Relaxed structures from a DFT study of interstitial H in Ge (Fd-3m)

They can include metastable forms, forms that only their symmetry keeps from distorting, and reference structures, such as a clean host or a free molecule. Many lattices were held, and may come from another functional.

A supercell with the defect (64 Ge and 1 H atoms, charge -1), relaxed in r2SCAN:
65
Lattice="0 0 11.3609 0 -11.3609 0 11.3609 0 0" pbc="T T T"
Ge 0.785 -10.698 0.665
Ge 6.398 -10.647 0.715
Ge 3.547 -7.789 0.725
Ge 9.182 -7.737 0.664
Ge 0.732 -4.974 0.725
Ge 6.381 -4.965 0.708
Ge 3.555 -2.139 0.708
Ge 9.234 -2.122 0.716
H 9.365 -10.517 0.844
Ge 10.331 -9.55 1.813
Ge 4.965 -9.234 2.128
Ge 7.803 -6.361 2.142
Ge 4.946 -3.574 2.132
Ge 10.648 -3.557 2.128
Ge 2.16 -0.717 2.143
Ge 7.793 -0.727 2.148
Ge 2.08 -6.44 2.176
Ge 0.555 -7.965 3.397
Ge 6.392 -7.814 3.549
Ge 3.526 -4.994 3.541
Ge 6.366 -2.153 3.54
Ge 0.706 -2.129 3.549
Ge 9.182 -10.699 3.627
Ge 3.547 -10.637 3.574
Ge 9.245 -4.975 3.573
Ge 2.082 -9.186 4.922
Ge 10.695 -6.44 4.923
Ge 7.804 -9.22 5.002
Ge 4.963 -6.394 4.968
Ge 2.126 -3.557 4.968
Ge 7.804 -3.55 4.968
Ge 4.97 -0.716 4.969
Ge 10.662 -0.716 5.002
Ge 6.382 -10.654 6.398
Ge 0.733 -10.636 6.388
Ge 3.526 -7.821 6.369
Ge 9.244 -7.788 6.389
Ge 0.698 -4.993 6.369
Ge 6.389 -4.973 6.388
Ge 3.546 -2.131 6.389
Ge 9.227 -2.138 6.397
Ge 4.946 -9.232 7.789
Ge 10.648 -9.234 7.806
Ge 2.125 -6.394 7.805
Ge 7.803 -6.394 7.812
Ge 4.968 -3.552 7.81
Ge 10.649 -3.574 7.79
Ge 2.126 -0.717 7.812
Ge 7.816 -0.705 7.815
Ge 3.555 -10.655 9.224
Ge 9.235 -10.647 9.24
Ge 0.707 -7.814 9.235
Ge 6.366 -7.823 9.209
Ge 3.546 -4.974 9.231
Ge 9.226 -4.966 9.224
Ge 0.696 -2.153 9.21
Ge 6.391 -2.13 9.233
Ge 2.16 -9.221 10.647
Ge 7.795 -9.216 10.635
Ge 4.97 -6.394 10.646
Ge 10.661 -6.361 10.647
Ge 2.126 -3.55 10.646
Ge 10.667 -0.725 10.637
Ge 7.815 -3.547 10.657
Ge 4.974 -0.705 10.657

A supercell with the defect (216 Ge and 1 H atoms, charge -1), relaxed in r2SCAN:
217
Lattice="0 0 17.0413 0 -17.0413 0 17.0413 0 0" pbc="T T T"
Ge 0.79 -16.377 0.665
Ge 6.391 -16.328 0.714
Ge 12.083 -16.327 0.714
Ge 3.548 -13.466 0.729
Ge 9.234 -13.488 0.711
Ge 14.867 -13.412 0.665
Ge 0.736 -10.654 0.729
Ge 6.394 -10.646 0.713
Ge 12.064 -10.643 0.711
Ge 3.557 -7.808 0.713
Ge 9.23 -7.806 0.71
Ge 14.916 -7.811 0.714
Ge 0.715 -4.968 0.711
Ge 6.397 -4.973 0.71
Ge 12.072 -4.969 0.711
Ge 3.56 -2.138 0.711
Ge 9.233 -2.13 0.711
Ge 14.917 -2.119 0.714
H 15.043 -16.199 0.842
Ge 16.008 -15.233 1.808
Ge 4.965 -14.908 2.133
Ge 10.653 -14.911 2.13
Ge 7.811 -12.069 2.133
Ge 13.488 -12.036 2.145
Ge 4.965 -9.235 2.137
Ge 10.646 -9.223 2.131
Ge 16.333 -9.235 2.133
Ge 2.131 -6.389 2.133
Ge 7.804 -6.396 2.134
Ge 13.493 -6.388 2.133
Ge 4.977 -3.554 2.131
Ge 10.636 -3.564 2.135
Ge 16.33 -3.547 2.13
Ge 2.164 -0.711 2.145
Ge 7.812 -0.707 2.133
Ge 2.088 -12.112 2.185
Ge 13.478 -0.722 2.151
Ge 0.563 -13.639 3.402
Ge 12.081 -13.493 3.548
Ge 3.539 -10.663 3.54
Ge 0.709 -2.121 3.548
Ge 12.053 -2.149 3.544
Ge 14.867 -16.377 3.629
Ge 3.548 -16.312 3.575
Ge 9.234 -16.33 3.553
Ge 6.389 -13.49 3.552
Ge 9.234 -10.652 3.552
Ge 14.932 -10.654 3.575
Ge 0.713 -7.814 3.552
Ge 6.387 -7.816 3.55
Ge 12.076 -7.812 3.552
Ge 3.551 -4.968 3.552
Ge 9.222 -4.98 3.552
Ge 14.914 -4.968 3.553
Ge 6.39 -2.127 3.552
Ge 2.088 -14.857 4.93
Ge 16.384 -12.112 4.93
Ge 7.811 -14.908 4.972
Ge 13.488 -14.896 5.005
Ge 4.962 -12.07 4.972
Ge 10.659 -12.071 4.97
Ge 2.13 -9.238 4.972
Ge 7.81 -9.231 4.972
Ge 13.499 -9.228 4.975
Ge 4.969 -6.39 4.972
Ge 10.652 -6.391 4.972
Ge 16.333 -6.389 4.972
Ge 2.129 -3.541 4.97
Ge 7.809 -3.548 4.972
Ge 13.486 -3.549 4.972
Ge 4.972 -0.701 4.975
Ge 10.651 -0.714 4.972
Ge 16.345 -0.711 5.005
Ge 0.736 -16.312 6.387
Ge 6.394 -16.329 6.396
Ge 12.064 -16.33 6.399
Ge 3.539 -13.501 6.378
Ge 9.234 -13.489 6.39
Ge 14.932 -13.466 6.387
Ge 0.701 -10.663 6.378
Ge 6.389 -10.654 6.388
Ge 12.078 -10.65 6.392
Ge 3.549 -7.814 6.388
Ge 9.232 -7.812 6.39
Ge 14.915 -7.808 6.396
Ge 0.713 -4.968 6.39
Ge 6.391 -4.97 6.39
Ge 12.074 -4.972 6.392
Ge 3.553 -2.125 6.392
Ge 9.23 -2.129 6.392
Ge 14.914 -2.138 6.399
Ge 4.965 -14.904 7.806
Ge 10.646 -14.91 7.818
Ge 16.333 -14.908 7.807
Ge 2.13 -12.07 7.803
Ge 7.81 -12.069 7.81
Ge 13.499 -12.066 7.814
Ge 4.969 -9.231 7.811
Ge 10.652 -9.23 7.811
Ge 16.337 -9.235 7.806
Ge 2.131 -6.39 7.81
Ge 7.81 -6.39 7.811
Ge 13.492 -6.389 7.815
Ge 16.331 -3.554 7.818
Ge 4.969 -3.548 7.811
Ge 10.65 -3.549 7.811
Ge 2.133 -0.701 7.814
Ge 7.811 -0.708 7.815
Ge 13.492 -0.708 7.814
Ge 3.557 -16.329 9.233
Ge 9.23 -16.331 9.236
Ge 14.916 -16.328 9.23
Ge 0.713 -13.49 9.228
Ge 6.387 -13.491 9.226
Ge 12.076 -13.49 9.229
Ge 3.549 -10.654 9.228
Ge 9.232 -10.651 9.23
Ge 14.915 -10.646 9.233
Ge 0.711 -7.816 9.226
Ge 6.391 -7.812 9.23
Ge 12.072 -7.811 9.231
Ge 3.551 -4.97 9.23
Ge 9.232 -4.971 9.231
Ge 14.913 -4.973 9.236
Ge 0.713 -2.127 9.229
Ge 6.392 -2.13 9.231
Ge 12.072 -2.13 9.23
Ge 7.804 -14.907 10.646
Ge 16.334 -6.396 10.646
Ge 2.131 -14.908 10.652
Ge 13.493 -14.909 10.654
Ge 4.969 -12.069 10.651
Ge 10.652 -12.07 10.65
Ge 16.333 -12.069 10.652
Ge 2.131 -9.231 10.651
Ge 7.81 -9.23 10.652
Ge 13.492 -9.226 10.653
Ge 4.97 -6.39 10.652
Ge 10.651 -6.388 10.653
Ge 2.13 -3.548 10.65
Ge 7.811 -3.549 10.653
Ge 13.491 -3.547 10.653
Ge 4.973 -0.708 10.653
Ge 10.652 -0.709 10.653
Ge 16.332 -0.707 10.654
Ge 0.715 -16.33 12.073
Ge 6.397 -16.331 12.069
Ge 12.072 -16.331 12.072
Ge 3.551 -13.489 12.073
Ge 9.222 -13.489 12.061
Ge 14.914 -13.488 12.073
Ge 0.713 -10.652 12.073
Ge 6.391 -10.651 12.071
Ge 12.074 -10.649 12.069
Ge 3.551 -7.812 12.071
Ge 9.232 -7.811 12.071
Ge 14.913 -7.806 12.069
Ge 0.713 -4.98 12.061
Ge 6.392 -4.971 12.071
Ge 12.072 -4.969 12.073
Ge 3.553 -2.129 12.069
Ge 9.234 -2.13 12.073
Ge 14.913 -2.13 12.072
Ge 4.977 -14.91 13.487
Ge 10.636 -14.906 13.477
Ge 16.33 -14.911 13.494
Ge 2.129 -12.071 13.5
Ge 7.809 -12.07 13.493
Ge 13.486 -12.069 13.493
Ge 4.969 -9.23 13.493
Ge 10.65 -9.23 13.492
Ge 16.331 -9.223 13.487
Ge 2.13 -6.391 13.493
Ge 7.811 -6.388 13.493
Ge 13.491 -6.388 13.494
Ge 16.335 -3.564 13.477
Ge 4.969 -3.549 13.492
Ge 10.655 -3.544 13.497
Ge 2.131 -0.714 13.493
Ge 7.812 -0.709 13.494
Ge 13.498 -0.702 13.497
Ge 3.56 -16.33 14.903
Ge 9.233 -16.331 14.911
Ge 14.917 -16.327 14.922
Ge 0.709 -13.493 14.92
Ge 6.39 -13.49 14.915
Ge 12.053 -13.497 14.892
Ge 3.553 -10.65 14.917
Ge 9.23 -10.649 14.913
Ge 14.914 -10.643 14.903
Ge 0.713 -7.812 14.915
Ge 6.392 -7.811 14.911
Ge 12.072 -7.811 14.911
Ge 3.553 -4.972 14.913
Ge 9.234 -4.969 14.911
Ge 14.913 -4.969 14.911
Ge 0.706 -2.149 14.892
Ge 6.391 -2.13 14.911
Ge 12.077 -2.125 14.916
Ge 2.164 -14.896 16.33
Ge 7.812 -14.909 16.334
Ge 13.478 -14.89 16.32
Ge 4.972 -12.066 16.341
Ge 10.651 -12.069 16.327
Ge 16.345 -12.036 16.33
Ge 2.133 -9.228 16.341
Ge 7.811 -9.226 16.333
Ge 13.492 -9.227 16.334
Ge 4.973 -6.389 16.333
Ge 10.652 -6.388 16.333
Ge 16.332 -6.388 16.334
Ge 2.131 -3.549 16.327
Ge 7.812 -3.547 16.333
Ge 13.498 -3.545 16.34
Ge 4.972 -0.708 16.334
Ge 10.655 -0.702 16.34
Ge 16.351 -0.722 16.32

A supercell with the defect (64 Ge and 1 H atoms, charge -1), relaxed in HSE06 with r2SCAN's correction to the forces for the k-mesh:
65
Lattice="0 0 11.3504 0 -11.3504 0 11.3504 0 0" pbc="T T T"
Ge 0.792 -10.683 0.668
Ge 6.401 -10.631 0.719
Ge 3.551 -7.775 0.729
Ge 9.182 -7.725 0.668
Ge 0.74 -4.965 0.729
Ge 6.385 -4.955 0.712
Ge 3.56 -2.13 0.712
Ge 9.235 -2.114 0.719
H 9.352 -10.511 0.839
Ge 10.323 -9.54 1.811
Ge 4.966 -9.218 2.132
Ge 7.803 -6.348 2.147
Ge 4.95 -3.562 2.135
Ge 10.644 -3.547 2.132
Ge 2.164 -0.709 2.148
Ge 2.086 -6.426 2.182
Ge 7.796 -0.716 2.15
Ge 0.56 -7.956 3.394
Ge 6.393 -7.8 3.55
Ge 3.532 -4.982 3.543
Ge 0.714 -2.121 3.55
Ge 6.371 -2.145 3.54
Ge 9.183 -10.682 3.627
Ge 3.552 -10.62 3.575
Ge 9.245 -4.964 3.575
Ge 2.086 -9.168 4.924
Ge 10.695 -6.427 4.924
Ge 7.803 -9.203 5.003
Ge 4.964 -6.38 4.97
Ge 2.131 -3.546 4.971
Ge 7.804 -3.54 4.969
Ge 4.973 -0.709 4.969
Ge 10.659 -0.708 5.003
Ge 0.74 -10.621 6.386
Ge 6.384 -10.638 6.395
Ge 3.531 -7.808 6.368
Ge 9.245 -7.774 6.386
Ge 0.706 -4.982 6.368
Ge 6.391 -4.963 6.387
Ge 3.551 -2.122 6.387
Ge 9.226 -2.13 6.395
Ge 4.948 -9.216 7.788
Ge 10.644 -9.217 7.803
Ge 2.131 -6.38 7.805
Ge 7.802 -6.381 7.811
Ge 10.645 -3.563 7.789
Ge 4.97 -3.54 7.81
Ge 2.129 -0.708 7.812
Ge 7.815 -0.696 7.814
Ge 3.559 -10.639 9.22
Ge 9.235 -10.631 9.235
Ge 0.714 -7.801 9.229
Ge 6.37 -7.812 9.205
Ge 3.551 -4.963 9.228
Ge 9.225 -4.956 9.221
Ge 0.703 -2.145 9.206
Ge 6.393 -2.12 9.229
Ge 2.164 -9.203 10.642
Ge 7.796 -9.201 10.633
Ge 4.973 -6.381 10.642
Ge 10.657 -6.349 10.643
Ge 2.13 -3.539 10.643
Ge 10.663 -0.715 10.635
Ge 7.815 -3.535 10.654
Ge 4.975 -0.696 10.654

A supercell with the defect (64 Ge and 1 H atoms, charge -1), relaxed in PBEsol with r2SCAN's correction to the forces for the k-mesh:
65
Lattice="0 0 11.4023 0 -11.4023 0 11.4023 0 0" pbc="T T T"
Ge 0.803 -10.731 0.672
Ge 6.434 -10.678 0.725
Ge 3.569 -7.804 0.735
Ge 9.225 -7.75 0.672
Ge 0.749 -4.985 0.735
Ge 6.416 -4.976 0.714
Ge 3.577 -2.137 0.714
Ge 9.278 -2.12 0.725
H 9.379 -10.575 0.828
Ge 10.368 -9.584 1.818
Ge 4.985 -9.262 2.141
Ge 4.967 -3.583 2.143
Ge 10.691 -3.565 2.141
Ge 2.087 -6.463 2.197
Ge 7.838 -6.372 2.163
Ge 2.177 -0.712 2.163
Ge 7.834 -0.715 2.162
Ge 0.544 -8.01 3.392
Ge 3.569 -10.668 3.598
Ge 6.42 -7.838 3.564
Ge 3.544 -5.009 3.56
Ge 9.288 -4.985 3.598
Ge 6.398 -2.156 3.551
Ge 0.715 -2.133 3.564
Ge 9.225 -10.731 3.652
Ge 2.087 -9.205 4.94
Ge 10.747 -6.463 4.94
Ge 7.838 -9.239 5.03
Ge 4.989 -6.41 4.993
Ge 2.14 -3.561 4.993
Ge 7.837 -3.551 4.993
Ge 4.999 -0.713 4.993
Ge 10.713 -0.712 5.03
Ge 0.749 -10.668 6.417
Ge 6.416 -10.689 6.426
Ge 3.544 -7.842 6.393
Ge 9.288 -7.804 6.417
Ge 0.711 -5.009 6.393
Ge 6.423 -4.986 6.416
Ge 3.567 -2.131 6.416
Ge 9.267 -2.137 6.426
Ge 4.967 -9.259 7.82
Ge 10.691 -9.262 7.837
Ge 2.14 -6.41 7.842
Ge 4.99 -3.56 7.843
Ge 10.693 -3.583 7.82
Ge 7.837 -6.409 7.851
Ge 2.141 -0.713 7.851
Ge 7.851 -0.698 7.855
Ge 6.398 -7.852 9.247
Ge 0.702 -2.156 9.247
Ge 3.577 -10.689 9.265
Ge 9.278 -10.678 9.282
Ge 0.715 -7.838 9.269
Ge 3.567 -4.986 9.272
Ge 9.267 -4.976 9.265
Ge 6.42 -2.133 9.269
Ge 2.177 -9.239 10.691
Ge 7.834 -9.241 10.687
Ge 4.999 -6.409 10.69
Ge 10.713 -6.372 10.691
Ge 2.141 -3.551 10.69
Ge 7.851 -3.547 10.704
Ge 5.003 -0.698 10.704
Ge 10.711 -0.715 10.687
